Relaxed structures: CrN

Films of CrN with (001) faces were cut to different thicknesses. Each has the bulk's composition, and bare surfaces. The in-plane lattice was held at the bulk's, and all atoms relaxed.

CrN (Fm-3m), spin-polarized, not the ground state, relaxed in PBEsol (VASP):
{"group": "Fm-3m", "cell": {"a": 4.053}, "sites": [["Cr", "4a", 0, 0, 0], ["N", "4b", 0, 0, 0.5]]}

CrN (Fm-3m), spin-polarized, not the ground state, relaxed in rMS-RPBEl (VASP) (doubtful):
{"group": "Fm-3m", "cell": {"a": 4.202}, "sites": [["Cr", "4a", 0, 0, 0], ["N", "4b", 0, 0, 0.5]]}

The (001) surface of CrN (Fm-3m), 4.1 Å film, spin-polarized, not the ground state, relaxed in PBEsol (GPAW) (doubtful):
4
Lattice="2.8705 0 0 0 2.8705 0 0 0 15.0267" pbc="T T F"
N 0 0 6.444
Cr 1.435 1.435 6.665
Cr 0 0 8.362
N 1.435 1.435 8.582

The (001) surface of CrN (Fm-3m), 4.1 Å film, spin-polarized, not the ground state, relaxed in r2SCAN (VASP) (doubtful):
4
Lattice="2.9644 0 0 0 2.9644 0 0 0 15.0267" pbc="T T F"
N 0 0 6.526
Cr 1.482 1.482 6.492
Cr 0 0 8.535
N 1.482 1.482 8.5

The (001) surface of CrN (Fm-3m), 6.1 Å film, spin-polarized, not the ground state, relaxed in PBEsol (VASP):
6
Lattice="2.8662 0 0 0 2.8662 0 0 0 17.0534" pbc="T T F"
N 0 0 6.43
Cr 1.433 1.433 6.65
Cr 0 0 8.527
N 1.433 1.433 8.527
Cr 1.433 1.433 10.403
N 0 0 10.624

The (001) surface of CrN (Fm-3m), 6.1 Å film, spin-polarized, not the ground state, relaxed in rMS-RPBEl (VASP) (doubtful):
6
Lattice="2.9709 0 0 0 2.9709 0 0 0 17.0534" pbc="T T F"
N 0 0 6.437
Cr 1.485 1.485 6.434
Cr 0 0 8.527
N 1.485 1.485 8.527
N 0 0 10.617
Cr 1.485 1.485 10.619
